Relaxed structures: VNbO4

In VNbO4, the spins of the V atoms were started parallel, alternating in sign from one plane of V to the next, or absent. Indices refer to the conventional cell of the ordered crystal (Pmmm). On the tetragonal axes of the simpler crystal in which V and Nb aren't told apart, (001) is of the type {110}. The atoms, the lattice and the sizes of the moments relaxed in each state.

VNbO4 (Pmmm), spins ferromagnetic, unstable to distortion according to a learned potential, relaxed in PBE (VASP):
{"group": "Pmmm", "cell": {"a": 2.976, "b": 6.69, "c": 6.731}, "sites": [["Nb", "1a", 0, 0, 0], ["Nb", "1d", 0.5, 0, 0.5], ["O", "2o", 0.5, 0.1997, 0], ["O", "2p", 0.5, 0.2974, 0.5], ["O", "2q", 0, 0, 0.2955], ["O", "2r", 0, 0.5, 0.196], ["V", "1f", 0.5, 0.5, 0], ["V", "1g", 0, 0.5, 0.5]]}

VNbO4 (Pmmm), spins alternating (001) planes, relaxed in PBE (VASP):
{"group": "Pmmm", "cell": {"a": 2.961, "b": 6.693, "c": 6.776}, "sites": [["Nb", "1a", 0, 0, 0], ["Nb", "1d", 0.5, 0, 0.5], ["O", "2o", 0.5, 0.2006, 0], ["O", "2p", 0.5, 0.2993, 0.5], ["O", "2q", 0, 0, 0.2949], ["O", "2r", 0, 0.5, 0.1902], ["V", "1f", 0.5, 0.5, 0], ["V", "1g", 0, 0.5, 0.5]]}

VNbO4 (Pmmm), no spin, relaxed in PBE (VASP):
{"group": "Pmmm", "cell": {"a": 2.911, "b": 6.717, "c": 6.778}, "sites": [["Nb", "1a", 0, 0, 0], ["Nb", "1d", 0.5, 0, 0.5], ["O", "2o", 0.5, 0.2072, 0], ["O", "2p", 0.5, 0.3009, 0.5], ["O", "2q", 0, 0, 0.2936], ["O", "2r", 0, 0.5, 0.1981], ["V", "1f", 0.5, 0.5, 0], ["V", "1g", 0, 0.5, 0.5]]}
